Relaxed structures: CoPt2Ni

Films of CoPt2Ni with (110) faces were cut to different thicknesses. Each has the bulk's composition, and bare surfaces. Indices refer to the conventional cell of the ordered crystal (Pmmm). On the tetragonal axes of the simpler crystal in which Co and Ni aren't told apart, (110) is of the type {101}. The in-plane lattice was held at the bulk's, and all atoms relaxed.

The (110) surface of CoPt2Ni (Pmmm), 4.4 Å film, spin-polarized, relaxed in PBE (Quantum ESPRESSO):
8
Lattice="5.4113 0 0 0 4.5603 0 0 0 15.1776" pbc="T T F"
Pt 1.35 3.007 6.489
Pt 4.061 3.007 6.489
Co 0 0.671 6.606
Ni 2.706 0.678 6.553
Ni 2.706 3.648 8.624
Co 0 3.655 8.571
Pt 1.35 1.319 8.689
Pt 4.061 1.319 8.689

The (110) surface of CoPt2Ni (Pmmm), 6.5 Å film, spin-polarized, relaxed in PBE (Quantum ESPRESSO):
12
Lattice="5.4113 0 0 0 4.5603 0 0 0 17.3553" pbc="T T F"
Ni 2.706 0.667 6.528
Pt 1.353 2.998 6.516
Pt 4.058 2.998 6.516
Co 0 0.663 6.584
Pt 1.356 1.364 8.678
Pt 4.055 1.364 8.678
Co 0 3.644 8.678
Ni 2.706 3.644 8.678
Co 0 2.065 10.771
Ni 2.706 2.06 10.827
Pt 1.353 4.29 10.84
Pt 4.058 4.29 10.84

The (110) surface of CoPt2Ni (Pmmm), 8.7 Å film, spin-polarized, relaxed in PBE (Quantum ESPRESSO):
16
Lattice="5.4113 0 0 0 4.5603 0 0 0 19.5329" pbc="T T F"
Pt 1.355 2.945 6.497
Pt 4.056 2.945 6.497
Co 0 0.624 6.605
Ni 2.706 0.62 6.558
Co 0 3.65 8.625
Pt 1.349 1.365 8.704
Pt 4.062 1.365 8.704
Ni 2.706 3.634 8.664
Pt 1.349 4.324 10.829
Pt 4.062 4.324 10.829
Co 0 2.039 10.908
Ni 2.706 2.055 10.869
Co 0 0.505 12.927
Ni 2.706 0.51 12.975
Pt 1.355 2.745 13.036
Pt 4.056 2.745 13.036
